Relaxed structures: IrCoAl2

The outermost plane of Al on both faces of a (110) film of IrCoAl2 was replaced by Ti, Ge or Pt. The film has 16 atoms in its cell. They relaxed, at the in-plane lattice that an earlier step gave it.

A (110) film of IrCoAl2, about 8 Å thick, relaxed in PBE (SIESTA):
16
Lattice="4.1298 0 0 0 5.8404 0 0 0 19.1947" pbc="T T F"
Al 0 1.489 6.321
Al 0 4.352 6.321
Ir 2.065 0 6.511
Co 2.065 2.92 6.565
Al 2.065 1.443 8.544
Al 2.065 4.397 8.544
Co 0 0 8.57
Ir 0 2.92 8.562
Ir 2.065 0 10.632
Co 2.065 2.92 10.625
Al 0 1.477 10.651
Al 0 4.363 10.651
Co 0 0 12.63
Ir 0 2.92 12.683
Al 2.065 1.432 12.874
Al 2.065 4.409 12.874

A (110) film of IrCoAl2, about 8 Å thick, with Ti for the outermost Al, relaxed in PBE (SIESTA):
16
Lattice="4.1298 0 0 0 5.8404 0 0 0 19.3959" pbc="T T F"
Ti 0 1.481 6.362
Ti 0 4.359 6.362
Ir 2.065 0 6.587
Co 2.065 2.92 6.665
Co 0 0 8.597
Ir 0 2.92 8.588
Al 2.065 1.44 8.66
Al 2.065 4.401 8.66
Al 0 1.481 10.736
Al 0 4.36 10.736
Ir 2.065 0 10.807
Co 2.065 2.92 10.799
Co 0 0 12.731
Ir 0 2.92 12.809
Ti 2.065 1.439 13.034
Ti 2.065 4.401 13.034

A (110) film of IrCoAl2, about 8 Å thick, with Ge for the outermost Al, relaxed in PBEsol (GPAW):
16
Lattice="4.1298 0 0 0 5.8404 0 0 0 19.3959" pbc="T T F"
Ge 0 1.495 6.429
Ge 0 4.346 6.429
Ir 2.065 0 6.654
Co 2.065 2.92 6.71
Co 0 0 8.639
Ir 0 2.92 8.642
Al 2.065 1.445 8.688
Al 2.065 4.395 8.688
Al 0 1.475 10.708
Al 0 4.365 10.708
Ir 2.065 0 10.754
Co 2.065 2.92 10.757
Co 0 0 12.686
Ir 0 2.92 12.742
Ge 2.065 1.425 12.967
Ge 2.065 4.415 12.967

A (110) film of IrCoAl2, about 8 Å thick, with Ge for the outermost Al, relaxed in PBE (SIESTA):
16
Lattice="4.1298 0 0 0 5.8404 0 0 0 19.3959" pbc="T T F"
Ge 0 1.51 6.313
Ge 0 4.33 6.313
Ir 2.065 0 6.625
Co 2.065 2.92 6.667
Co 0 0 8.625
Ir 0 2.92 8.623
Al 2.065 1.441 8.681
Al 2.065 4.399 8.681
Al 0 1.479 10.715
Al 0 4.361 10.715
Ir 2.065 0 10.773
Co 2.065 2.92 10.771
Co 0 0 12.729
Ir 0 2.92 12.771
Ge 2.065 1.41 13.083
Ge 2.065 4.431 13.083

A (110) film of IrCoAl2, about 8 Å thick, with Pt for the outermost Al, spin-polarized, relaxed in PBEsol (GPAW):
16
Lattice="4.1298 0 0 0 5.8404 0 0 0 19.3959" pbc="T T F"
Pt 0 1.522 6.363
Pt 0 4.319 6.363
Ir 2.065 0 6.704
Co 2.065 2.92 6.736
Co 0 0 8.581
Ir 0 2.92 8.628
Al 2.065 1.435 8.718
Al 2.065 4.406 8.718
Al 0 1.485 10.678
Al 0 4.355 10.678
Ir 2.065 0 10.768
Co 2.065 2.92 10.815
Co 0 0 12.66
Ir 0 2.92 12.692
Pt 2.065 1.399 13.033
Pt 2.065 4.442 13.033

A (110) film of IrCoAl2, about 8 Å thick, with Pt for the outermost Al, spin-polarized, relaxed in PBE (SIESTA):
16
Lattice="4.1298 0 0 0 5.8404 0 0 0 19.3959" pbc="T T F"
Pt 0 1.528 6.26
Pt 0 4.312 6.26
Ir 2.065 0 6.671
Co 2.065 2.92 6.692
Co 0 0 8.554
Ir 0 2.92 8.587
Al 2.065 1.426 8.72
Al 2.065 4.414 8.72
Al 0 1.494 10.676
Al 0 4.347 10.676
Ir 2.065 0 10.809
Co 2.065 2.92 10.842
Co 0 0 12.704
Ir 0 2.92 12.725
Pt 2.065 1.392 13.136
Pt 2.065 4.448 13.136
